Relaxed structures: BaTiGe

The amount of In in strained BaTiGe was varied, by putting it in place of one Ge atom in cells of 24 and 12 atoms. In each cell the atoms and the lattice normal to the strained plane relaxed.

BaTiGe (P4/nmm), under -1.6% of biaxial strain in the (001) plane, relaxed in PBE (GPAW):
{"group": "P4/nmm", "origin": 2, "cell": {"a": 4.244, "c": 10.532}, "sites": [["Ba", "2c", 0.25, 0.25, 0.6983], ["Ge", "2c", 0.25, 0.25, 0.1474], ["Ti", "2a", 0.25, 0.75, 0]]}

BaTiGe (P4/nmm), under -1.6% of biaxial strain in the (001) plane, relaxed in r2SCAN (VASP):
{"group": "P4/nmm", "origin": 2, "cell": {"a": 4.244, "c": 10.705}, "sites": [["Ba", "2c", 0.25, 0.25, 0.7031], ["Ge", "2c", 0.25, 0.25, 0.1419], ["Ti", "2a", 0.25, 0.75, 0]]}

BaTiGe (P4/nmm), under -1.6% of biaxial strain in the (001) plane, relaxed in RPBE (SIESTA):
{"group": "P4/nmm", "origin": 2, "cell": {"a": 4.244, "c": 10.354}, "sites": [["Ba", "2c", 0.25, 0.25, 0.6897], ["Ge", "2c", 0.25, 0.25, 0.1559], ["Ti", "2a", 0.25, 0.75, 0]]}

In substituting for Ge in BaTiGe (P4/nmm), under -1.6% of biaxial strain in the (001) plane, 12.5% In, relaxed in PBE (GPAW):
{"group": "I4mm", "cell": {"a": 8.488, "c": 21.095}, "sites": [["Ba", "2a", 0, 0, 0.1531], ["Ba", "2a", 0, 0, 0.6509], ["Ba", "4b", 0, 0.5, 0.1515], ["Ba", "8c", 0.2401, 0.2401, 0.8463], ["Ge", "2a", 0, 0, 0.9291], ["Ge", "4b", 0, 0.5, 0.4297], ["Ge", "8c", 0.249, 0.249, 0.0753], ["In", "2a", 0, 0, 0.4069], ["Ti", "8d", 0, 0.2415, 0.502], ["Ti", "8d", 0, 0.2513, 0.0007]]}

In substituting for Ge in BaTiGe (P4/nmm), under -1.6% of biaxial strain in the (001) plane, 12.5% In, relaxed in RPBE (SIESTA):
{"group": "I4mm", "cell": {"a": 8.488, "c": 20.77}, "sites": [["Ba", "2a", 0, 0, 0.1589], ["Ba", "2a", 0, 0, 0.6544], ["Ba", "4b", 0, 0.5, 0.1561], ["Ba", "8c", 0.2387, 0.2387, 0.8419], ["Ge", "2a", 0, 0, 0.9286], ["Ge", "4b", 0, 0.5, 0.4226], ["Ge", "8c", 0.2482, 0.2482, 0.08], ["In", "2a", 0, 0, 0.4007], ["Ti", "8d", 0, 0.2409, 0.5027], ["Ti", "8d", 0, 0.2565, 0.0004]]}

In substituting for Ge in BaTiGe (P4/nmm), under -1.6% of biaxial strain in the (001) plane, 25% In, relaxed in PBE (GPAW):
12
Lattice="4.2441 -4.2441 0 4.2441 4.2441 0 -4.2441 0 10.6286" pbc="T T T"
Ti 6.366 -2.004 0.059
Ti 4.362 0 0.059
Ti 8.37 0 0.059
Ti 6.366 2.004 0.059
Ge 4.244 -2.122 1.625
Ge 4.244 2.122 1.625
Ba 2.122 0 3.16
Ba 6.366 0 3.229
Ba 0 -2.122 7.345
Ba 0 2.122 7.345
Ge 2.122 0 8.923
In -2.122 0 9.026

In substituting for Ge in BaTiGe (P4/nmm), under -1.6% of biaxial strain in the (001) plane, 25% In, relaxed in r2SCAN (VASP):
12
Lattice="4.2441 -4.2441 0 4.2441 4.2441 0 -4.2441 0 10.8651" pbc="T T T"
Ti 6.366 -1.978 0.054
Ti 4.388 0 0.054
Ti 8.344 0 0.054
Ti 6.366 1.978 0.054
Ge 4.244 -2.122 1.584
Ge 4.244 2.122 1.584
Ba 2.122 0 3.127
Ba 6.366 0 3.218
Ba 0 -2.122 7.61
Ba 0 2.122 7.61
Ge 2.122 0 9.16
In -2.122 0 9.352

In substituting for Ge in BaTiGe (P4/nmm), under -1.6% of biaxial strain in the (001) plane, 25% In, relaxed in RPBE (SIESTA):
12
Lattice="4.2441 -4.2441 0 4.2441 4.2441 0 -4.2441 0 10.4959" pbc="T T T"
Ti 6.366 -2.035 0.067
Ti 4.331 0 0.067
Ti 8.401 0 0.067
Ti 6.366 2.035 0.067
Ge 4.244 -2.122 1.703
Ge 4.244 2.122 1.703
Ba 2.122 0 3.237
Ba 6.366 0 3.277
Ba 0 -2.122 7.134
Ba 0 2.122 7.134
In -2.122 0 8.764
Ge 2.122 0 8.762
